Relaxed structures: Ca3PCl3

In Ca3PCl3, every Ca atom was replaced by Mg, Sr or Ba. Each began in the structure of Ca3PCl3, and the atoms and the lattice relaxed within its symmetry.

Ca3PCl3 (Pm-3m), relaxed in r2SCAN (VASP):
{"group": "Pm-3m", "cell": {"a": 5.688}, "sites": [["Ca", "3c", 0, 0.5, 0.5], ["Cl", "3d", 0, 0, 0.5], ["P", "1b", 0.5, 0.5, 0.5]]}

Ca3PCl3 (Pm-3m), relaxed in LDA (ABINIT):
{"group": "Pm-3m", "cell": {"a": 5.534}, "sites": [["Ca", "3c", 0, 0.5, 0.5], ["Cl", "3d", 0, 0, 0.5], ["P", "1b", 0.5, 0.5, 0.5]]}

Mg3PCl3 (Pm-3m), relaxed in LDA (ABINIT):
{"group": "Pm-3m", "cell": {"a": 5.131}, "sites": [["Cl", "3d", 0, 0, 0.5], ["Mg", "3c", 0, 0.5, 0.5], ["P", "1b", 0.5, 0.5, 0.5]]}

Sr3PCl3 (Pm-3m), relaxed in LDA (ABINIT):
{"group": "Pm-3m", "cell": {"a": 5.869}, "sites": [["Cl", "3d", 0, 0, 0.5], ["P", "1b", 0.5, 0.5, 0.5], ["Sr", "3c", 0, 0.5, 0.5]]}

Ba3PCl3 (Pm-3m), relaxed in LDA (ABINIT):
{"group": "Pm-3m", "cell": {"a": 6.239}, "sites": [["Ba", "3c", 0, 0.5, 0.5], ["Cl", "3d", 0, 0, 0.5], ["P", "1b", 0.5, 0.5, 0.5]]}

Sr3PCl3 (Pm-3m), held on the lattice of Ca3PCl3, relaxed in r2SCAN (VASP):
{"group": "Pm-3m", "cell": {"a": 5.688}, "sites": [["Cl", "3d", 0, 0, 0.5], ["P", "1b", 0.5, 0.5, 0.5], ["Sr", "3c", 0, 0.5, 0.5]]}

Sr3PCl3 (Pm-3m), held on the lattice of Ca3PCl3, relaxed in LDA (ABINIT):
{"group": "Pm-3m", "cell": {"a": 5.534}, "sites": [["Cl", "3d", 0, 0, 0.5], ["P", "1b", 0.5, 0.5, 0.5], ["Sr", "3c", 0, 0.5, 0.5]]}
